Relaxed structures: MgY

In MgY, every Mg atom was replaced by Zn, Hg or Tl. Each began in the structure of MgY, and the atoms and the lattice relaxed within its symmetry.

ZnY (Pm-3m), relaxed in WC (ABINIT):
{"group": "Pm-3m", "cell": {"a": 3.523}, "sites": [["Y", "1a", 0, 0, 0], ["Zn", "1b", 0.5, 0.5, 0.5]]}

HgY (Pm-3m), relaxed in PBEsol (VASP):
{"group": "Pm-3m", "cell": {"a": 3.666}, "sites": [["Hg", "1b", 0.5, 0.5, 0.5], ["Y", "1a", 0, 0, 0]]}

HgY (Pm-3m), relaxed in WC (ABINIT):
{"group": "Pm-3m", "cell": {"a": 3.668}, "sites": [["Hg", "1b", 0.5, 0.5, 0.5], ["Y", "1a", 0, 0, 0]]}

TlY (Pm-3m), relaxed in PBEsol (VASP):
{"group": "Pm-3m", "cell": {"a": 3.733}, "sites": [["Tl", "1b", 0.5, 0.5, 0.5], ["Y", "1a", 0, 0, 0]]}

TlY (Pm-3m), relaxed in WC (ABINIT):
{"group": "Pm-3m", "cell": {"a": 3.736}, "sites": [["Tl", "1b", 0.5, 0.5, 0.5], ["Y", "1a", 0, 0, 0]]}

TlY (Pm-3m), relaxed in r2SCAN (VASP):
{"group": "Pm-3m", "cell": {"a": 3.777}, "sites": [["Tl", "1b", 0.5, 0.5, 0.5], ["Y", "1a", 0, 0, 0]]}

ZnY (Pm-3m), held on the lattice of MgY, relaxed in PBEsol (VASP):
{"group": "Pm-3m", "cell": {"a": 3.757}, "sites": [["Y", "1a", 0, 0, 0], ["Zn", "1b", 0.5, 0.5, 0.5]]}

ZnY (Pm-3m), held on the lattice of MgY, relaxed in WC (ABINIT):
{"group": "Pm-3m", "cell": {"a": 3.76}, "sites": [["Y", "1a", 0, 0, 0], ["Zn", "1b", 0.5, 0.5, 0.5]]}

ZnY (Pm-3m), held on the lattice of MgY, relaxed in r2SCAN (VASP):
{"group": "Pm-3m", "cell": {"a": 3.813}, "sites": [["Y", "1a", 0, 0, 0], ["Zn", "1b", 0.5, 0.5, 0.5]]}
